Relaxed structures: YCoGe2

In YCoGe2, every Co atom was replaced by Mn or Ir. Each began in the structure of YCoGe2, and the atoms and the lattice relaxed within its symmetry.

YCoGe2 (Cmcm), relaxed in PBEsol:
{"group": "Cmcm", "cell": {"a": 4.092, "b": 16.387, "c": 4.096}, "sites": [["Co", "4c", 0, 0.3191, 0.75], ["Ge", "4c", 0, 0.2505, 0.25], ["Ge", "4c", 0, 0.455, 0.75], ["Y", "4c", 0, 0.1097, 0.75]]}

YCoGe2 (Cmcm), relaxed in HSE06:
{"group": "Cmcm", "cell": {"a": 4.134, "b": 16.301, "c": 4.121}, "sites": [["Co", "4c", 0, 0.3175, 0.75], ["Ge", "4c", 0, 0.2506, 0.25], ["Ge", "4c", 0, 0.4545, 0.75], ["Y", "4c", 0, 0.1101, 0.75]]}

YMnGe2 (Cmcm), spin-polarized, not the ground state, unstable to distortion according to a learned potential, relaxed in r2SCAN (doubtful):
{"group": "Cmcm", "cell": {"a": 4.217, "b": 16.213, "c": 4.62}, "sites": [["Ge", "4c", 0, 0.2677, 0.75], ["Ge", "4c", 0, 0.4597, 0.25], ["Mn", "4c", 0, 0.3095, 0.25], ["Y", "4c", 0, 0.1006, 0.25]]}

YIrGe2 (Cmcm), relaxed in HSE06:
{"group": "Cmcm", "cell": {"a": 4.215, "b": 17.014, "c": 4.314}, "sites": [["Ge", "4c", 0, 0.2519, 0.75], ["Ge", "4c", 0, 0.4619, 0.25], ["Ir", "4c", 0, 0.3229, 0.25], ["Y", "4c", 0, 0.1109, 0.25]]}

YIrGe2 (Cmcm), held on the lattice of YCoGe2, relaxed in PBEsol:
{"group": "Cmcm", "cell": {"a": 4.091, "b": 16.386, "c": 4.096}, "sites": [["Ge", "4c", 0, 0.2502, 0.75], ["Ge", "4c", 0, 0.4654, 0.25], ["Ir", "4c", 0, 0.3254, 0.25], ["Y", "4c", 0, 0.1055, 0.25]]}

YIrGe2 (Cmcm), held on the lattice of YCoGe2, relaxed in r2SCAN:
{"group": "Cmcm", "cell": {"a": 4.138, "b": 16.453, "c": 4.116}, "sites": [["Ge", "4c", 0, 0.2498, 0.25], ["Ge", "4c", 0, 0.4648, 0.75], ["Ir", "4c", 0, 0.3248, 0.75], ["Y", "4c", 0, 0.1058, 0.75]]}
